Crystal record: Ir4MgZnTi2 (I4/mmm)

Ir4MgZnTi2 was modelled from Ir2ZnAl (Fm-3m) by rearranging the Al and Zn atoms into a pattern of space group P4/mmm, then replacing 50% of the Zn by Mg in an ordered pattern, then replacing Al by Ti.

We optimised the atoms and lattice with plane-wave r2SCAN in VASP, keeping the symmetry. For comparison we relaxed it with PBEsol (VASP), the machine-learned potential PET-MAD-S 1.6 and MS1 (VASP).

Computing times, on virtual CPUs of a shared Intel Xeon server
Method | k-points | One run
r2SCAN (VASP) | 9×9×9 | not given
r2SCAN (GPAW) | 9×9×9 | 7.6 min on 8 CPUs
PBEsol (VASP) | 9×9×9 | not given
SCAN (VASP) | 9×9×9 | not given
MS1 (VASP) | 9×9×9 | not given
HSE06 (VASP) | 8×8×8 | not given
PET-MAD-S 1.6 | n/a | under 1 s on 1 CPU
One run is the wall time to compute the 8-atom cell from scratch, at fixed geometry with those k-points, plus any analysis of its bands, orbitals and charges, which differs between methods. HSE06 (VASP) takes its exact exchange from every second k-point along each axis.

MS1 is a meta-GGA “made simple”, with one fitted parameter. The density of states is a broadened average over interpolated bands, and can be 20% or more from the value at the Fermi level itself.

Tetragonal, I4/mmm (No. 139), with a = 6.042 Å, c = 6.299 Å
Ti 4c (0, 1/2, 0)
Mg 2a (0, 0, 0)
Zn 2b (0, 0, 1/2)
Ir 8f (1/4, 1/4, 1/4)

At 0 K, PET-MAD-S 1.6 finds no imaginary vibration in a supercell of 64 atoms.

Method | Formation energy (eV/atom) | Volume per atom (Å³) | Bulk modulus (GPa) | Density of states at E_F (states/eV per atom)
r2SCAN | −0.786 | 14.37 | n/a | 0.12
PBEsol | −0.666 | 14.15 | n/a | 0.13
PET-MAD-S 1.6 | −0.766 | 14.35 | 207 | n/a
MS1 | −0.697 | 14.19 | n/a | 0.11

It has no band gap in r2SCAN, and the states at the Fermi level are mainly Ir d. It has none in HSE06 either.